Relaxed structures from a DFT study of interstitial Ru in ZnO (P63mc)

They can include metastable forms and reference structures, such as a clean host or a free molecule. Learned potentials proposed many of the starting structures, and made any amorphous part.

A periodic cell (O36RuZn36, charge +2), relaxed in r2SCAN:
73
Lattice="9.7064 0 0 4.8532 8.406 0 0 0 10.4233" pbc="T T T"
Zn 3.249 1.872 0.04
Zn 4.855 4.667 0.035
Zn 8.042 4.698 0.025
Zn 9.651 7.498 0.015
Ru 4.96 8.344 0.758
O 11.347 4.657 1.948
O 13.04 7.47 1.932
O 6.503 1.849 1.959
O 9.769 1.787 1.956
O 3.269 1.861 2
O 4.875 4.653 1.995
O 8.096 4.67 1.98
O 9.712 7.463 1.971
O 6.379 7.536 2.102
Zn 4.888 0.931 2.615
Zn 3.258 3.724 2.616
Zn 6.479 3.704 2.615
Zn 9.723 3.742 2.575
Zn 11.326 6.518 2.57
Zn 8.041 6.566 2.556
Zn 8.056 0.953 2.689
Zn 1.741 0.977 2.794
Zn 4.877 6.421 2.779
O 9.721 3.719 4.53
O 11.353 6.543 4.522
O 8.067 6.56 4.549
O 8.102 0.934 4.623
O 4.884 0.961 4.576
O 3.26 3.73 4.578
O 6.465 3.717 4.576
O 1.643 0.945 4.736
O 4.865 6.53 4.723
Zn 8.092 4.669 5.107
Zn 11.344 4.667 5.14
Zn 9.721 7.485 5.106
Zn 9.702 1.889 5.244
Zn 12.926 7.479 5.239
Zn 3.299 1.891 5.26
Zn 6.488 1.876 5.264
Zn 4.868 4.627 5.261
Zn 6.493 7.473 5.298
O 8.052 4.633 7.082
O 11.339 4.651 7.112
O 9.709 7.511 7.079
O 3.251 1.872 7.232
O 6.48 1.859 7.238
O 9.667 1.889 7.226
O 4.847 4.653 7.234
O 12.891 7.484 7.22
O 6.466 7.472 7.369
Zn 8.199 6.464 7.636
Zn 1.601 1.027 7.75
Zn 9.692 3.79 7.702
Zn 4.76 6.507 7.748
Zn 11.256 6.508 7.698
Zn 4.859 0.92 7.824
Zn 8.08 0.93 7.845
Zn 3.217 3.736 7.832
Zn 6.472 3.729 7.827
O 8.205 6.462 9.649
O 9.678 3.912 9.682
O 11.147 6.463 9.676
Zn 6.618 7.387 9.653
O 4.855 0.935 9.801
O 1.568 0.968 9.834
O 3.239 3.733 9.807
O 6.468 3.737 9.803
O 4.783 6.572 9.827
O 8.164 0.884 9.872
Zn 9.679 2.183 10.301
Zn 12.636 7.347 10.287
Zn 6.469 1.872 10.422
Zn 11.342 4.658 10.41

A periodic cell (O36RuZn36, charge +4, atomic moments summing to 1.9 μB), relaxed in r2SCAN:
73
Lattice="9.7064 0 0 4.8532 8.406 0 0 0 10.4233" pbc="T T T"
Zn 11.318 4.614 0.002
Zn 4.89 4.674 0.032
Zn 8.068 4.663 0.033
Zn 9.657 7.491 -0.001
Zn 3.283 1.895 0.095
Zn 6.516 1.866 0.051
Ru 0.133 0.053 0.909
O 13.079 7.562 1.923
O 6.483 1.859 1.996
O 4.856 4.686 1.983
O 8.079 4.665 1.989
O 11.321 4.66 1.959
O 9.677 7.481 1.958
O 9.728 1.676 2.113
O 3.232 1.871 2.053
O 6.291 7.628 2.052
Zn 9.703 3.692 2.539
Zn 8.065 6.538 2.55
Zn 4.866 0.94 2.622
Zn 6.447 3.721 2.618
Zn 3.245 3.754 2.616
Zn 11.246 6.506 2.577
Zn 7.964 0.996 2.841
Zn 4.79 6.388 2.826
Zn 1.755 1.079 2.969
O 9.722 3.705 4.524
O 8.061 6.572 4.518
O 11.348 6.556 4.511
O 4.884 0.955 4.579
O 6.445 3.719 4.577
O 3.268 3.756 4.573
O 4.851 6.541 4.728
O 8.078 0.936 4.762
O 1.631 0.953 4.899
Zn 8.081 4.666 5.058
Zn 11.345 4.676 5.119
Zn 9.719 7.49 5.121
Zn 3.367 1.946 5.262
Zn 6.436 1.903 5.309
Zn 9.654 1.93 5.297
Zn 4.869 4.631 5.288
Zn 6.494 7.413 5.287
Zn 12.903 7.45 5.274
O 8.035 4.629 7.034
O 11.372 4.655 7.091
O 9.725 7.512 7.092
O 3.3 1.897 7.244
O 6.477 1.858 7.288
O 4.862 4.659 7.263
O 12.916 7.437 7.269
Zn 1.676 0.972 7.401
O 9.681 1.882 7.412
O 6.48 7.444 7.383
Zn 8.243 6.43 7.639
Zn 9.698 3.911 7.65
Zn 11.255 6.491 7.732
Zn 8.022 0.867 7.769
Zn 6.485 3.733 7.844
Zn 4.781 6.483 7.788
Zn 4.866 0.906 7.88
Zn 3.228 3.752 7.865
Zn 6.669 7.441 9.548
Zn 9.776 2.058 9.584
O 9.683 3.893 9.659
O 8.21 6.439 9.651
O 11.162 6.444 9.703
O 4.879 0.948 9.849
O 3.258 3.743 9.836
O 6.484 3.716 9.816
O 8.312 0.799 10.047
O 4.867 6.707 9.974
O 1.551 0.892 10.063
Zn 12.668 7.245 10.33

A periodic cell (O36RuZn36, atomic moments summing to 2 μB), relaxed in r2SCAN:
73
Lattice="9.7064 0 0 4.8532 8.406 0 0 0 10.4233" pbc="T T T"
Zn 3.208 1.853 0.034
Zn 6.498 1.87 0.031
Zn 4.872 4.693 0.019
Zn 8.088 4.667 0.008
Zn 11.306 4.665 0
Zn 9.695 7.454 -0.001
Ru 0.589 0.356 1.793
O 9.33 2.027 1.76
O 6.439 7.108 1.77
O 6.474 1.865 1.998
O 3.491 2.014 1.988
O 11.277 4.592 1.98
O 4.868 4.691 1.988
O 8.072 4.657 1.976
O 12.72 7.345 1.956
O 9.624 7.452 1.978
Zn 4.943 0.875 2.609
Zn 6.458 3.726 2.599
Zn 9.657 3.719 2.618
Zn 3.258 3.847 2.607
Zn 11.159 6.431 2.626
Zn 8.055 6.492 2.619
Zn 7.94 0.804 2.682
Zn 4.68 6.491 2.668
Zn 2.217 1.301 3.189
O 4.875 0.921 4.591
O 8.055 0.905 4.637
O 6.46 3.727 4.581
O 9.703 3.697 4.582
O 3.244 3.755 4.59
O 4.819 6.526 4.626
O 8.067 6.535 4.581
O 11.257 6.492 4.594
O 1.772 1.012 5.009
Zn 9.683 1.829 5.202
Zn 11.315 4.634 5.245
Zn 4.876 4.674 5.249
Zn 8.083 4.654 5.192
Zn 12.875 7.43 5.204
Zn 6.443 7.452 5.202
Zn 9.676 7.474 5.246
Zn 6.48 1.884 5.255
Zn 3.474 2.001 5.421
O 6.449 1.87 7.209
O 9.666 1.858 7.181
O 4.848 4.647 7.204
O 8.067 4.649 7.152
O 11.326 4.65 7.203
O 6.455 7.428 7.178
O 12.896 7.439 7.163
O 9.696 7.479 7.203
O 3.328 1.919 7.319
Zn 1.651 0.941 7.628
Zn 8.057 0.895 7.771
Zn 6.464 3.729 7.844
Zn 9.684 3.729 7.767
Zn 4.814 6.526 7.768
Zn 8.085 6.509 7.769
Zn 11.294 6.518 7.83
Zn 4.888 0.906 7.92
Zn 3.233 3.777 7.916
O 1.681 0.972 9.597
O 8.048 0.903 9.73
O 9.696 3.772 9.731
O 4.811 6.523 9.729
O 8.114 6.508 9.732
O 6.47 3.732 9.81
O 11.299 6.521 9.789
O 4.864 0.927 9.872
O 3.239 3.748 9.869
Zn 9.711 1.877 10.161
Zn 6.486 7.475 10.166
Zn 12.926 7.462 10.416

A periodic cell (O36RuZn36, charge +1, atomic moments summing to 2.9 μB), relaxed in r2SCAN:
73
Lattice="9.7064 0 0 4.8532 8.406 0 0 0 10.4233" pbc="T T T"
Zn 8.093 4.671 0.002
Zn 11.322 4.676 -0.001
Ru 0.465 0.254 1.721
O 9.331 2.013 1.773
O 6.412 7.051 1.754
O 3.309 1.906 1.992
O 6.402 1.877 1.964
O 4.829 4.599 1.964
O 8.078 4.658 1.969
O 11.302 4.651 1.981
O 9.682 7.456 1.98
O 12.936 7.464 2.006
Zn 4.871 0.899 2.612
Zn 6.468 3.731 2.587
Zn 3.217 3.762 2.613
Zn 9.679 3.753 2.6
Zn 8.091 6.499 2.596
Zn 11.278 6.508 2.603
Zn 7.86 0.939 2.753
Zn 4.749 6.33 2.753
Zn 2.056 1.173 3.187
O 4.856 0.936 4.585
O 3.241 3.736 4.586
O 6.467 3.731 4.563
O 9.715 3.713 4.563
O 11.309 6.528 4.563
O 8.073 6.555 4.559
O 8.062 0.938 4.665
O 4.845 6.511 4.665
O 1.72 0.991 5.011
Zn 8.089 4.669 5.17
Zn 11.326 4.666 5.212
Zn 9.704 7.473 5.209
Zn 12.911 7.453 5.223
Zn 6.446 1.898 5.267
Zn 9.671 1.883 5.268
Zn 4.87 4.631 5.267
Zn 6.467 7.431 5.268
Zn 3.422 1.975 5.424
O 8.073 4.658 7.133
O 6.446 1.876 7.213
O 9.678 1.88 7.235
O 4.851 4.639 7.212
O 11.342 4.672 7.175
O 6.468 7.436 7.235
O 9.717 7.483 7.172
O 12.911 7.452 7.174
O 3.303 1.905 7.331
Zn 1.64 0.943 7.7
Zn 8.053 0.907 7.766
Zn 6.478 3.737 7.839
Zn 9.703 3.775 7.759
Zn 4.813 6.515 7.765
Zn 8.123 6.51 7.759
Zn 11.306 6.526 7.828
Zn 4.884 0.904 7.905
Zn 3.229 3.775 7.905
O 8.046 0.911 9.732
O 1.655 0.955 9.69
O 9.711 3.798 9.73
O 4.808 6.507 9.729
O 8.146 6.508 9.728
O 6.482 3.74 9.803
O 11.325 6.537 9.802
O 4.859 0.926 9.859
O 3.234 3.741 9.859
Zn 9.678 1.918 10.123
Zn 6.497 7.419 10.11
Zn 3.229 1.862 10.421
Zn 6.486 1.876 10.419
Zn 4.869 4.676 10.419
Zn 9.711 7.464 10.422
Zn 12.942 7.471 10.394

A periodic cell (O36RuZn36, charge +3, atomic moments summing to 1 μB), relaxed in r2SCAN:
73
Lattice="9.7064 0 0 4.8532 8.406 0 0 0 10.4233" pbc="T T T"
Zn 3.275 1.886 0.037
Zn 6.487 1.876 -0.001
Zn 4.866 4.672 0.042
Zn 8.039 4.707 0.017
Zn 9.651 7.505 0.005
Ru 4.973 8.336 0.804
O 9.74 1.721 1.878
O 11.336 4.644 1.946
O 13.059 7.474 1.924
O 6.491 1.85 1.952
O 3.254 1.857 1.993
O 4.862 4.655 1.995
O 8.08 4.67 1.973
O 9.699 7.466 1.962
O 6.321 7.529 2.055
Zn 4.878 0.935 2.618
Zn 3.251 3.72 2.624
Zn 6.464 3.701 2.619
Zn 9.707 3.749 2.566
Zn 11.293 6.501 2.574
Zn 8.046 6.559 2.554
Zn 8.007 0.946 2.713
Zn 1.743 0.995 2.8
Zn 4.838 6.383 2.837
O 9.716 3.705 4.511
O 11.352 6.543 4.516
O 8.051 6.565 4.532
O 8.095 0.932 4.631
O 4.874 0.961 4.575
O 3.259 3.729 4.582
O 6.458 3.708 4.576
O 1.627 0.941 4.718
O 4.855 6.531 4.756
Zn 8.085 4.665 5.088
Zn 11.339 4.663 5.135
Zn 9.714 7.484 5.096
Zn 3.291 1.89 5.262
Zn 6.474 1.871 5.276
Zn 9.687 1.891 5.256
Zn 4.869 4.615 5.276
Zn 6.49 7.471 5.305
Zn 12.909 7.483 5.262
O 8.054 4.633 7.062
O 11.347 4.652 7.105
O 9.72 7.516 7.067
O 3.261 1.873 7.238
O 9.675 1.893 7.243
O 6.503 1.852 7.256
O 4.858 4.658 7.254
O 12.902 7.486 7.25
O 6.475 7.473 7.375
Zn 8.227 6.455 7.616
Zn 1.614 1.032 7.72
Zn 9.695 3.808 7.688
Zn 4.77 6.508 7.734
Zn 11.257 6.505 7.692
Zn 4.875 0.918 7.823
Zn 3.22 3.74 7.834
Zn 6.489 3.726 7.825
Zn 8.097 0.926 7.863
O 8.212 6.465 9.637
Zn 6.647 7.417 9.569
O 9.678 3.941 9.669
O 11.14 6.462 9.668
O 4.872 0.943 9.801
O 3.249 3.748 9.812
O 6.47 3.739 9.805
O 8.25 0.846 9.941
O 1.564 0.952 9.868
O 4.816 6.658 9.91
Zn 9.728 2.206 10.228
Zn 12.608 7.324 10.315
Zn 11.344 4.664 10.409

A periodic cell (O36RuZn36, charge +5, atomic moments summing to 2.9 μB), relaxed in r2SCAN:
73
Lattice="9.7064 0 0 4.8532 8.406 0 0 0 10.4233" pbc="T T T"
Zn 6.507 1.886 0.038
Zn 4.888 4.689 0.038
Zn 8.077 4.663 0.006
Zn 3.298 1.902 0.111
Ru 0.122 0.066 0.966
O 13.13 7.577 1.891
O 6.482 1.859 1.984
O 11.316 4.636 1.955
O 4.851 4.679 1.983
O 8.071 4.657 1.968
O 9.675 7.475 1.954
O 9.744 1.613 2.103
O 3.229 1.858 2.062
O 6.274 7.624 2.098
Zn 9.688 3.724 2.545
Zn 8.07 6.522 2.548
Zn 4.874 0.928 2.619
Zn 3.244 3.746 2.62
Zn 6.445 3.72 2.619
Zn 11.213 6.471 2.577
Zn 7.901 0.971 2.859
Zn 4.8 6.352 2.858
Zn 1.819 1.034 3.025
O 9.723 3.704 4.511
O 8.068 6.568 4.513
O 11.352 6.554 4.5
O 4.888 0.951 4.571
O 6.444 3.72 4.574
O 3.269 3.758 4.572
O 8.079 0.922 4.752
O 4.841 6.532 4.751
O 1.629 0.939 4.94
Zn 8.079 4.665 5.059
Zn 11.348 4.676 5.121
Zn 9.723 7.49 5.122
Zn 6.431 1.909 5.307
Zn 9.639 1.939 5.278
Zn 3.395 1.96 5.268
Zn 4.87 4.615 5.311
Zn 6.498 7.377 5.285
Zn 12.891 7.437 5.292
O 8.027 4.632 7.03
O 11.379 4.657 7.088
O 9.726 7.518 7.089
O 3.305 1.904 7.245
Zn 1.684 0.973 7.279
O 6.466 1.869 7.28
O 4.856 4.661 7.283
O 12.916 7.447 7.295
O 9.692 1.887 7.4
O 6.48 7.449 7.404
Zn 9.697 3.937 7.639
Zn 8.258 6.425 7.641
Zn 8.019 0.892 7.715
Zn 4.788 6.489 7.745
Zn 11.244 6.486 7.725
Zn 6.484 3.739 7.849
Zn 4.862 0.906 7.884
Zn 3.221 3.751 7.884
Zn 9.791 2.048 9.499
Zn 6.674 7.461 9.505
O 9.692 3.881 9.648
O 8.206 6.451 9.649
O 11.163 6.442 9.702
O 6.473 3.735 9.817
O 4.873 0.95 9.853
O 3.261 3.741 9.853
O 8.323 0.835 10.07
O 4.887 6.787 10.065
O 1.496 0.867 10.184
Zn 12.664 7.31 10.229
Zn 11.318 4.615 10.42
Zn 9.657 7.49 10.419

A periodic cell (O36RuZn36, charge +4, atomic moments summing to 1.9 μB), relaxed in r2SCAN:
73
Lattice="9.7064 0 0 4.8532 8.406 0 0 0 10.4233" pbc="T T T"
Zn 8.152 4.791 0.001
Zn 12.94 7.478 0.005
Zn 2.977 1.748 0.062
Zn 6.601 1.822 0.107
Zn 5.376 5.079 0.47
O 9.658 1.887 1.942
O 7.989 4.709 1.943
O 11.274 4.715 1.902
O 9.632 7.538 1.923
O 3.154 1.893 1.986
O 6.456 1.889 2.017
O 6.376 7.448 1.952
O 12.922 7.478 1.961
O 4.841 4.665 2.218
Zn 3.156 3.771 2.328
Zn 9.633 3.753 2.516
Zn 11.256 6.617 2.525
Zn 1.506 0.907 2.603
Zn 8.077 0.924 2.625
Zn 4.824 0.967 2.576
Zn 8.038 6.586 2.581
Zn 6.523 3.685 2.758
Zn 4.771 6.633 2.76
O 4.849 0.966 4.541
O 9.639 3.747 4.493
O 8.055 6.582 4.543
O 11.293 6.624 4.502
O 1.55 0.904 4.564
O 8.082 0.925 4.585
O 6.453 3.728 4.708
O 4.8 6.493 4.694
Zn 11.143 4.803 5.002
Zn 3.193 1.743 5.051
Zn 6.475 1.823 5.197
Zn 9.671 1.902 5.164
O 3.09 3.724 5.198
Zn 4.836 4.639 5.177
Zn 8.085 4.74 5.157
Zn 6.436 7.452 5.216
Zn 9.665 7.504 5.16
Zn 12.9 7.489 5.232
O 9.749 1.929 7.144
O 8.095 4.742 7.145
O 11.142 4.876 7.136
O 9.651 7.483 7.139
O 3.281 1.754 7.165
O 6.503 1.827 7.195
O 6.384 7.394 7.186
O 12.951 7.437 7.202
Ru 2.851 3.633 7.26
O 4.707 4.409 7.369
Zn 6.651 3.673 7.648
Zn 1.541 0.84 7.769
Zn 4.935 0.858 7.79
Zn 8.167 0.911 7.774
Zn 9.608 3.74 7.835
Zn 4.797 6.455 7.829
Zn 8.049 6.586 7.811
Zn 11.283 6.719 7.852
Zn 4.676 3.276 9.243
O 2.827 3.561 9.381
O 1.476 0.9 9.716
O 8.08 0.913 9.737
O 4.796 1.213 9.766
O 6.433 3.764 9.794
O 9.633 3.763 9.773
O 4.83 6.49 9.794
O 8.067 6.63 9.779
O 11.266 6.631 9.796
Zn 11.234 4.756 10.333
Zn 9.639 1.903 10.409
Zn 6.435 7.523 10.414
Zn 9.667 7.596 10.405

A periodic cell (O36RuZn36, charge +1, atomic moments summing to 2.8 μB), relaxed in r2SCAN:
73
Lattice="9.7064 0 0 4.8532 8.406 0 0 0 10.4233" pbc="T T T"
Zn 9.736 1.897 0.074
Zn 12.934 7.439 0.08
O 3.13 1.91 1.889
O 4.756 4.731 1.889
O 8.16 4.712 1.881
O 9.688 7.37 1.875
O 6.402 1.897 2.007
O 9.667 1.872 2.029
O 11.305 4.675 1.963
O 6.465 7.464 1.965
O 12.903 7.498 2.035
Zn 4.685 0.82 2.243
Zn 6.473 3.92 2.233
Zn 1.578 0.921 2.604
Zn 3.205 3.743 2.604
Zn 9.705 3.741 2.604
Zn 8.069 6.532 2.619
Zn 11.3 6.527 2.606
Zn 4.828 6.566 2.606
Zn 8.037 0.961 2.663
Ru 5.572 2.389 4.195
O 4.551 0.747 4.322
O 6.458 4.099 4.317
O 8.327 0.794 4.62
O 1.632 0.912 4.567
O 9.659 3.726 4.579
O 3.098 3.805 4.588
O 4.867 6.524 4.57
O 8.09 6.528 4.579
O 11.3 6.576 4.58
Zn 3.136 1.92 5.223
Zn 9.817 1.893 5.231
Zn 4.745 4.717 5.234
Zn 8.088 4.685 5.207
Zn 11.215 4.729 5.212
Zn 9.683 7.447 5.214
Zn 12.969 7.358 5.23
Zn 6.474 7.46 5.185
Zn 7.072 1.52 5.833
O 3.253 1.865 7.181
O 9.71 1.855 7.208
O 8.057 4.641 7.171
O 4.855 4.652 7.191
O 11.274 4.689 7.176
O 6.462 7.472 7.157
O 9.709 7.501 7.176
O 12.946 7.469 7.209
O 6.581 1.799 7.612
Zn 8.075 6.532 7.749
Zn 1.637 0.914 7.809
Zn 9.685 3.722 7.82
Zn 3.187 3.752 7.762
Zn 4.872 6.527 7.812
Zn 11.319 6.543 7.821
Zn 4.826 0.926 7.887
Zn 6.455 3.757 7.889
Zn 8.286 0.815 8.067
O 3.197 3.762 9.721
O 8.06 6.558 9.712
O 1.581 0.931 9.77
O 9.713 3.724 9.778
O 11.341 6.538 9.78
O 4.838 6.58 9.773
O 4.813 0.939 9.868
O 6.45 3.774 9.873
O 8.113 0.922 9.974
Zn 3.166 1.921 10.345
Zn 4.778 4.715 10.343
Zn 8.129 4.712 10.338
Zn 9.696 7.425 10.331
Zn 6.464 1.874 10.38
Zn 11.311 4.678 10.422
Zn 6.468 7.478 10.417

A periodic cell (O36RuZn36, charge +1, atomic moments summing to 2.9 μB), relaxed in r2SCAN:
73
Lattice="9.7064 0 0 4.8532 8.406 0 0 0 10.4233" pbc="T T T"
Zn 4.82 4.519 0.046
Zn 12.877 7.429 0.027
Zn 3.279 1.838 0.089
Zn 9.593 1.891 0.144
Zn 6.34 7.131 0.408
O 6.476 1.861 1.94
O 11.289 4.665 1.943
O 4.864 4.641 2.003
O 8.039 4.67 1.965
O 9.682 7.421 1.951
O 12.903 7.432 1.993
O 3.261 1.866 2.086
O 9.653 1.873 2.124
O 6.436 7.427 2.282
Zn 4.906 0.873 2.541
Zn 8.021 0.873 2.613
Zn 1.607 0.96 2.616
Zn 6.459 3.693 2.643
Zn 3.2 3.778 2.558
Zn 9.67 3.784 2.59
Zn 11.289 6.508 2.627
Zn 4.734 6.463 2.698
Zn 8.134 6.486 2.688
O 4.961 0.87 4.503
O 3.249 3.865 4.517
O 8.039 0.871 4.574
O 6.47 3.709 4.616
O 9.692 3.815 4.559
O 4.837 6.543 4.638
O 8.12 6.534 4.639
O 11.325 6.525 4.592
O 1.659 1.038 4.721
Zn 3.477 1.997 4.89
Zn 9.554 1.944 5
Zn 6.477 7.478 5.068
Zn 11.324 4.677 5.237
Zn 9.735 7.47 5.242
Zn 6.484 1.849 5.279
Zn 4.881 4.687 5.265
Zn 8.064 4.673 5.257
Zn 12.926 7.443 5.266
Zn 1.762 1.56 6.795
O 3.563 2.102 6.89
O 9.615 1.943 7.027
O 6.495 7.298 7.054
O 6.511 1.8 7.234
O 8.083 4.622 7.22
O 11.325 4.617 7.214
O 4.907 4.69 7.226
O 12.942 7.425 7.231
O 9.723 7.457 7.209
Zn 4.82 0.924 7.822
Zn 8.15 0.885 7.832
Zn 6.468 3.664 7.822
Zn 3.295 3.789 7.844
Zn 8.178 6.448 7.805
Zn 11.322 6.504 7.824
Zn 9.688 3.72 7.858
Zn 4.798 6.48 7.929
Ru 1.617 0.033 8.64
O 4.835 0.9 9.8
O 8.096 0.885 9.811
O 3.189 3.652 9.798
O 6.453 3.686 9.794
O 9.665 3.696 9.821
O 7.978 6.543 9.817
O 11.27 6.5 9.789
O 4.762 6.394 9.928
O 1.564 0.883 10.391
Zn 6.471 1.822 10.395
Zn 8.042 4.636 10.42
Zn 11.301 4.64 10.404
Zn 9.659 7.432 10.408

A periodic cell (O36RuZn36, atomic moments summing to 2 μB), relaxed in r2SCAN:
73
Lattice="9.7064 0 0 4.8532 8.406 0 0 0 10.4233" pbc="T T T"
Zn 3.187 1.972 0.011
Zn 6.365 7.481 0.011
Zn 11.292 4.644 0.084
Zn 12.917 7.507 0.077
Ru 10.437 7.017 0.774
O 9.739 1.861 1.945
O 4.913 4.644 1.944
O 3.301 1.823 1.967
O 6.509 1.845 1.967
O 8.135 4.661 1.971
O 6.547 7.452 1.965
O 11.437 4.574 2.091
O 13.093 7.438 2.078
Zn 1.643 0.925 2.547
Zn 6.521 3.713 2.54
Zn 8.132 0.918 2.579
Zn 3.364 3.671 2.623
Zn 9.746 3.718 2.588
Zn 4.979 6.471 2.621
O 9.784 7.438 2.567
Zn 4.914 0.969 2.67
Zn 8.093 6.483 2.667
Zn 11.632 6.38 2.885
O 1.611 0.949 4.513
O 6.474 3.749 4.515
O 8.132 0.931 4.552
O 9.735 3.72 4.559
O 3.29 3.758 4.585
O 4.868 6.496 4.584
O 4.872 0.986 4.677
O 8.061 6.523 4.672
O 11.378 6.521 4.796
Zn 3.195 1.893 5.147
Zn 6.553 1.907 5.143
Zn 8.106 4.615 5.146
Zn 6.436 7.513 5.15
Zn 9.725 1.871 5.215
Zn 11.351 4.596 5.231
Zn 9.702 7.487 5.151
Zn 13.034 7.507 5.242
Zn 4.903 4.655 5.268
O 6.551 1.926 7.107
O 3.114 1.956 7.106
O 8.083 4.59 7.109
O 6.337 7.533 7.107
O 9.69 1.878 7.179
O 4.867 4.663 7.236
O 11.289 4.673 7.181
O 12.921 7.502 7.189
O 9.582 7.555 7.251
Zn 4.836 1.166 7.484
Zn 7.89 6.451 7.513
Zn 11.269 6.568 7.641
Zn 8.087 0.943 7.835
Zn 1.587 0.95 7.82
Zn 9.695 3.734 7.83
Zn 3.201 3.786 7.847
Zn 4.794 6.543 7.849
Zn 6.49 3.732 7.898
Zn 9.088 7.876 9.433
O 4.759 1.309 9.473
O 7.763 6.488 9.493
O 11.399 6.469 9.594
O 1.62 0.945 9.797
O 8.079 0.94 9.796
O 9.698 3.737 9.79
O 3.201 3.816 9.81
O 4.77 6.553 9.812
O 6.519 3.738 9.851
Zn 6.418 1.813 10.407
Zn 9.676 1.886 10.403
Zn 4.879 4.675 10.391
Zn 8.144 4.786 10.412

A periodic cell (O70RuZn70, charge +2), relaxed in r2SCAN:
141
Lattice="9.7064 5.604 -5.2116 3.2355 11.208 5.2116 11.3242 -2.802 5.2116" pbc="T T T"
Ru 9.78 5.556 -4.499
O 8.166 4.678 -3.306
O 9.733 7.39 -3.309
O 11.215 4.733 -3.172
Zn 6.472 3.721 -2.629
Zn 8.035 6.563 -2.553
Zn 9.718 3.618 -2.489
Zn 11.424 6.586 -2.481
O 6.479 3.744 -0.671
O 12.926 3.774 -0.686
O 9.726 9.312 -0.681
O 1.541 0.951 -0.608
O 9.701 3.738 -0.561
O 16.181 3.741 -0.627
O 8.105 6.53 -0.621
O 14.565 6.557 -0.62
O 12.956 9.347 -0.623
O 11.32 12.143 -0.644
O 11.343 6.566 -0.55
Zn 8.117 10.249 -0.05
Zn 3.222 1.874 0.017
Zn 6.454 1.881 -0.006
Zn 9.669 1.857 0.019
Zn 12.9 1.918 -0.04
Zn 4.857 4.658 -0.012
Zn 8.074 4.665 0.028
Zn 11.331 4.681 0.024
Zn 14.541 4.691 -0.016
Zn 17.779 4.675 0.022
Zn 6.456 7.424 -0.02
Zn 9.707 7.477 0.036
Zn 16.176 7.48 0.034
Zn 11.333 10.261 -0.015
Zn 14.56 10.286 0.031
Zn 12.922 13.073 0.026
Zn 12.974 7.499 0.057
O 12.973 1.903 1.939
O 6.464 7.41 1.947
O 8.153 10.302 1.927
O 4.822 -0.91 1.972
O 3.248 1.886 1.978
O 6.461 1.879 1.965
O 9.665 1.885 1.981
O 16.204 1.872 1.95
O 1.624 4.648 1.955
O 4.852 4.669 1.959
O 8.063 4.661 1.986
O 11.316 4.675 1.995
O 14.56 4.694 1.964
O 17.791 4.674 1.987
O 19.41 7.43 1.97
O 9.693 7.474 2.001
O 12.953 7.473 2.027
O 16.177 7.469 2.01
O 11.335 10.264 1.958
O 14.557 10.264 2.006
O 17.76 10.266 1.997
O 12.925 13.044 1.987
O 9.718 13.081 1.952
O 16.127 13.099 1.974
Zn 11.327 1.027 2.508
Zn 6.628 9.254 2.46
Zn 16.125 14.981 2.534
Zn 8.062 0.948 2.62
Zn 4.865 0.951 2.622
Zn 14.571 0.956 2.59
Zn 6.454 3.734 2.626
Zn 16.154 3.739 2.586
Zn 3.253 3.752 2.62
Zn 9.688 3.751 2.604
Zn 12.946 3.761 2.598
Zn 4.843 6.519 2.617
Zn 8.091 6.511 2.616
Zn 11.323 6.543 2.615
Zn 17.78 6.542 2.64
Zn 21.045 6.531 2.57
Zn 9.736 9.339 2.615
Zn 12.934 9.342 2.636
Zn 19.38 9.319 2.579
Zn 11.304 12.109 2.613
Zn 14.55 12.121 2.628
Zn 17.745 12.144 2.589
Zn 8.098 12.151 2.6
Zn 14.565 6.54 2.656
Zn 16.157 9.325 2.66
O 11.32 1.184 4.496
O 6.657 9.244 4.478
Zn 5.049 10.153 4.503
O 20.803 12.017 4.488
O 9.773 -1.918 4.648
O 8.088 0.923 4.598
O 14.549 0.923 4.565
O 6.454 3.734 4.598
O 16.163 3.717 4.559
O 9.672 3.789 4.577
O 12.957 3.792 4.569
O 8.085 6.528 4.582
O 17.783 6.517 4.631
O 4.831 6.558 4.591
O 11.318 6.552 4.599
O 19.36 9.303 4.553
O 3.177 9.387 4.607
O 9.733 9.353 4.583
O 12.931 9.35 4.618
O 11.296 12.142 4.582
O 14.527 12.146 4.604
O 17.715 12.136 4.562
O 8.058 12.154 4.571
O 14.578 6.561 4.654
O 16.156 9.318 4.656
Zn 11.278 -0.575 5.045
Zn 22.305 12.921 5.059
Zn 9.637 1.957 5.212
Zn 13.006 1.952 5.201
Zn 8.055 4.683 5.231
Zn 11.312 4.674 5.183
Zn 14.579 4.677 5.21
Zn 6.478 7.426 5.224
Zn 9.687 7.483 5.188
Zn 12.928 7.481 5.214
Zn 20.983 10.169 5.197
Zn 8.151 10.303 5.221
Zn 11.323 10.289 5.246
Zn 14.542 10.283 5.228
Zn 17.784 10.286 5.199
Zn 19.288 13.09 5.196
Zn 16.196 7.467 5.298
O 11.302 4.624 7.161
O 14.551 4.66 7.199
O 9.64 7.494 7.168
O 12.881 7.473 7.225
O 11.311 10.277 7.231
O 14.528 10.314 7.235
O 17.803 10.288 7.189
O 16.204 7.457 7.378
Zn 11.224 6.496 7.709
Zn 12.924 3.719 7.801
Zn 14.48 6.513 7.751
Zn 9.671 9.35 7.814
Zn 12.921 9.343 7.824
Zn 16.169 9.42 7.75
